Crystal record: Pt7Ag5 (P2/m)

The starting structure is a calculated one from the Alexandria database (agm003209023).

How was it computed?
Our DFT code relaxed the cell in r2SCAN, with our DFT code's soft PAW datasets, plane waves to 500 eV, Gaussian smearing of 0.1 eV. That geometry also served for the hybrid HSE06 (our DFT code). A copy was also relaxed with PBEsol (our DFT code).

Computing times, on virtual CPUs of a shared AMD EPYC server
Method | k-points | One run
r2SCAN (our DFT code) | 6×8×4 | 2.3 min on 1 CPU
r2SCAN (VASP) | 6×8×4 | not given
PBEsol (our DFT code) | 6×8×4 | 92 s on 1 CPU
TM (VASP) | 6×8×4 | not given
r2SCAN+SOC (our DFT code) | 6×8×4 | 72 s on 6 CPUs
HSE06 (our DFT code) | 6×8×4 | 54 s on 16 CPUs
HSE12s (our DFT code) | 6×8×4 | 49 s on 16 CPUs
One run is the wall time to compute the 12-atom cell from scratch, at fixed geometry with those k-points, plus any analysis of its bands, orbitals and charges, which differs between methods.

HSE06 tends to make a metal's bands too wide and its moments too large, so a GGA is often nearer to measurement. The density of states is a broadened average over interpolated bands, and can be 20% or more from the value at the Fermi level itself.

Where are the atoms?
data_Pt7Ag5
_symmetry_space_group_name_H-M 'P2/m'
_symmetry_Int_Tables_number 10
_cell_length_a 6.301
_cell_length_b 4.004
_cell_length_c 7.985
_cell_angle_alpha 90
_cell_angle_beta 108.3
_cell_angle_gamma 90
loop_
_atom_site_label
_atom_site_fract_x
_atom_site_fract_y
_atom_site_fract_z
Ag1 0 0 0.5
Ag2 0.0035 0.5 0.2509
Ag3 0.3327 0.5 0.5836
Pt1 0 0 0
Pt2 0.6645 0 0.1593
Pt3 0.3413 0 0.3286
Pt4 0.3336 0.5 0.0816

What does the calculation predict?
Formation energy (eV/atom): r2SCAN gives 0.010, PBEsol gives 0.033
Volume per atom (Å³): r2SCAN gives 15.94, PBEsol gives 15.55
Bulk modulus (GPa): PBEsol gives 204
Density of states within 0.4 eV of E_F (states/eV per atom): r2SCAN gives 0.78, HSE06 gives 0.57, PBEsol gives 0.85
Shear modulus (GPa): PBEsol gives 58
Debye temperature from elasticity (K): PBEsol gives 249

It has no band gap in r2SCAN, and the states at the Fermi level are mainly Pt d. It has none in HSE06 or HSE12s either.

What is known of its stability?
At 0 K, PBEsol finds no imaginary vibration at the zone centre.